Relaxed structures: Ga2PSb

Superlattices of Ga2PSb and Ga2AsSb were built with (001) interfaces. Each has n planes of P and then n of As, and n was varied. Each stands free: its atoms and lattice relaxed, so the two kinds of layer share one in-plane lattice. The two pure crystals are given unstrained, in the same structure.

Ga4AsPSb2 (P-4m2), 2 + 2 superlattice, relaxed in PBE (VASP):
{"group": "P-4m2", "cell": {"a": 4.189, "c": 23.704}, "sites": [["As", "2e", 0, 0, 0.1273], ["Ga", "2g", 0, 0.5, 0.1867], ["Ga", "2g", 0, 0.5, 0.4322], ["Ga", "2g", 0, 0.5, 0.6775], ["Ga", "2g", 0, 0.5, 0.932], ["P", "2e", 0, 0, 0.3773], ["Sb", "1b", 0.5, 0.5, 0], ["Sb", "1c", 0.5, 0.5, 0.5], ["Sb", "2f", 0.5, 0.5, 0.2545]]}
